Crystal record: InGa7Se7S (P3m1)

The starting structure is that of GaSe (P6_3/mmc), with 1/8 of the Ga replaced by In and 1/8 of the Se replaced by S in one ordered arrangement.

PBE+D3(BJ): plane-wave DFT (GPAW), gave the structure
PBE0@PBE: hybrid DFT (GPAW), at the PBE+D3(BJ) geometry
SevenNet-0+D3(BJ): machine-learned potential, relaxed for itself

Computing times, on virtual CPUs of a shared server
Method | k-points | One run
PBE+D3(BJ) (GPAW) | 8×8×1 | 3.5 min on 2 CPUs
PBE0@PBE (GPAW) | 5×5×1 | 2.4 min on 4 CPUs
SevenNet-0+D3(BJ) | n/a | under 1 s on 1 CPU
One run is the wall time to compute the 16-atom cell from scratch, at fixed geometry with those k-points, plus any analysis of its bands, orbitals and charges, which differs between methods.

The formation energy's elemental references include the S8 molecule.

Property | Method and value
Band gap (eV) | PBE+D3(BJ) gives 0.78, PBE0@PBE gives 2.11
Formation energy (eV/atom) | PBE+D3(BJ) gives −0.569, SevenNet-0+D3(BJ) gives −0.579
Volume per atom (Å³) | PBE+D3(BJ) gives 24.87, SevenNet-0+D3(BJ) gives 25.01
Bulk modulus (GPa) | SevenNet-0+D3(BJ) gives 32
Harmonic-mean electron mass (m_e) | PBE+D3(BJ) gives 0.113
Harmonic-mean hole mass (m_e) | PBE+D3(BJ) gives 0.23

In PBE+D3(BJ) the gap is direct; the valence edge is mainly Se p; the conduction edge is mainly Ga s and Se s.

At 0 K, SevenNet-0+D3(BJ) finds no imaginary vibration in a supercell of 64 atoms.

The crystal is trigonal (P3m1). Its primitive cell in extended XYZ format, in Å:
16
Lattice="1.8941 0 3.2807 1.8941 0 -3.2807 0 32.0211 0" pbc="T T T"
S 1.894 1.446 1.094
Ga 1.894 29.225 1.094
Ga 0 21.248 0
Ga 0 18.796 0
Ga 1.894 26.773 1.094
Ga 1.894 13.272 1.094
Ga 0 5.299 0
Ga 1.894 10.82 1.094
Se 1.894 22.427 1.094
Se 0 30.403 0
Se 0 25.59 0
Se 1.894 17.614 1.094
Se 1.894 6.485 1.094
Se 0 14.451 0
Se 0 9.638 0
In 0 2.681 0